Relaxed structures: YB2

In YB2, a fraction x of the Y atoms was replaced by Zr. Every composition used one cell of 6 atoms with 2 of these sites, and the atoms and the lattice relaxed.

YB2 (P6/mmm), relaxed in PBE (VASP):
{"group": "P6/mmm", "cell": {"a": 3.294, "c": 3.859}, "sites": [["B", "2d", "1/3", "2/3", 0.5], ["Y", "1a", 0, 0, 0]]}

ZrB2 (Cmmm), relaxed in PBE (VASP):
{"group": "Cmmm", "cell": {"a": 3.171, "b": 5.494, "c": 3.544}, "sites": [["B", "4j", 0, 0.3333, 0.5], ["Zr", "2a", 0, 0, 0]]}
